Relaxed structures: Ge3Si3N8

In Ge3Si3N8, one Ge atom in 6 was replaced by Al, In or Sb. All runs used one cell of 28 atoms, in which the atoms and the lattice relaxed.

Al substituting for Ge in Ge3Si3N8 (P-6), 1 in 6, spin-polarized, relaxed in PBE (VASP):
28
Lattice="0 0 6.0212 7.9164 -0.0077 0 -3.9649 6.8352 0" pbc="T T T"
Si 5.334 1.198 0.995
Si 2.335 1.618 0.982
N -1.115 2.162 0.978
N 3.95 2.276 0.97
Si 4.169 4.015 0.973
N 2.633 4.783 0.981
N -1.531 6.709 0.983
N 5.351 0.302 2.486
N 1.519 2.056 2.486
Ge -0.234 2.727 2.486
N 4.976 4.464 2.486
N -0.004 4.557 2.486
Al 1.718 5.297 2.486
Ge -1.491 5.647 2.486
Si 5.334 1.198 3.977
Si 2.335 1.618 3.989
N -1.115 2.162 3.993
N 3.95 2.276 4.001
Si 4.169 4.015 3.998
N 2.633 4.783 3.99
N -1.531 6.709 3.988
N 5.346 0.287 5.496
N 1.52 2.053 5.496
Ge -0.228 2.711 5.496
N 5.012 4.458 5.496
N 0.015 4.558 5.496
Ge 1.756 5.281 5.496
Ge -1.483 5.666 5.496

In substituting for Ge in Ge3Si3N8 (P-6), 1 in 6, relaxed in PBE (VASP):
28
Lattice="0 0 6.0798 8.0224 -0.0425 0 -4.048 6.9094 0" pbc="T T T"
N 3.973 2.286 0.949
Si 4.259 4.014 0.947
N 2.77 4.819 0.86
Si 5.374 1.228 0.979
Si 2.347 1.618 0.985
N -1.134 2.156 0.962
N -1.591 6.768 0.993
N 5.342 0.441 2.51
N 1.522 2.076 2.51
Ge -0.291 2.678 2.51
N -0.204 4.52 2.51
N 4.976 4.469 2.51
In 1.71 5.304 2.51
Ge -1.615 5.706 2.51
Si 5.374 1.228 4.04
Si 2.347 1.618 4.034
N -1.591 6.768 4.026
N -1.134 2.156 4.057
N 3.973 2.286 4.071
Si 4.259 4.014 4.072
N 2.77 4.819 4.16
N 5.372 0.28 5.55
N 1.521 2.047 5.55
Ge -0.224 2.739 5.55
N 5.176 4.409 5.55
N 0.047 4.607 5.55
Ge 1.789 5.362 5.55
Ge -1.477 5.719 5.55

Sb substituting for Ge in Ge3Si3N8 (P-6), 1 in 6, spin-polarized, relaxed in PBE (VASP):
28
Lattice="0 0 6.1 8.0449 -0.0221 0 -4.0416 6.8478 0" pbc="T T T"
N 2.864 4.909 0.847
Si 4.323 3.995 0.948
Si 5.377 1.209 0.982
Si 2.356 1.631 0.986
N -1.135 2.081 0.965
N 3.989 2.281 0.972
N -1.603 6.729 0.993
N 5.356 0.358 2.518
N 1.536 2.124 2.518
Ge -0.319 2.643 2.518
N 5.005 4.446 2.518
N -0.25 4.476 2.518
Sb 1.712 5.155 2.518
Ge -1.624 5.682 2.518
N -1.603 6.729 4.043
Si 5.377 1.209 4.055
Si 2.356 1.631 4.051
N -1.135 2.081 4.071
N 3.989 2.281 4.064
Si 4.323 3.995 4.089
N 2.864 4.909 4.19
N 5.335 0.279 5.568
N 1.546 2.09 5.568
Ge -0.239 2.713 5.568
N 5.241 4.371 5.568
N 0.067 4.561 5.568
Ge 1.77 5.313 5.568
Ge -1.434 5.678 5.568
